Relaxed structures: Li5Cl4Br

Hydrostatic pressure was applied to Li5Cl4Br. The atoms and the lattice relaxed at each pressure.

Li5Cl4Br (Immm), at 2.5 GPa, relaxed in PBEsol (VASP):
{"group": "Immm", "cell": {"a": 3.553, "b": 5.034, "c": 17.771}, "sites": [["Br", "2b", 0, 0.5, 0.5], ["Cl", "4j", 0, 0.5, 0.1019], ["Cl", "4j", 0, 0.5, 0.2977], ["Li", "2c", 0, 0, 0.5], ["Li", "4i", 0, 0, 0.1072], ["Li", "4i", 0, 0, 0.3014]]}

Li5Cl4Br (Immm), at 5 GPa, relaxed in PBEsol (VASP):
{"group": "Immm", "cell": {"a": 3.494, "b": 4.949, "c": 17.467}, "sites": [["Br", "2b", 0, 0.5, 0.5], ["Cl", "4j", 0, 0.5, 0.1017], ["Cl", "4j", 0, 0.5, 0.2976], ["Li", "2c", 0, 0, 0.5], ["Li", "4i", 0, 0, 0.1071], ["Li", "4i", 0, 0, 0.3014]]}

Li5Cl4Br (Immm), at 7.5 GPa, relaxed in PBEsol (VASP):
{"group": "Immm", "cell": {"a": 3.446, "b": 4.879, "c": 17.22}, "sites": [["Br", "2b", 0, 0.5, 0.5], ["Cl", "4j", 0, 0.5, 0.1015], ["Cl", "4j", 0, 0.5, 0.2975], ["Li", "2c", 0, 0, 0.5], ["Li", "4i", 0, 0, 0.1071], ["Li", "4i", 0, 0, 0.3014]]}

Li5Cl4Br (Immm), at 10 GPa, relaxed in PBEsol (VASP):
{"group": "Immm", "cell": {"a": 3.405, "b": 4.82, "c": 17.01}, "sites": [["Br", "2b", 0, 0.5, 0.5], ["Cl", "4j", 0, 0.5, 0.1014], ["Cl", "4j", 0, 0.5, 0.2974], ["Li", "2c", 0, 0, 0.5], ["Li", "4i", 0, 0, 0.1071], ["Li", "4i", 0, 0, 0.3014]]}
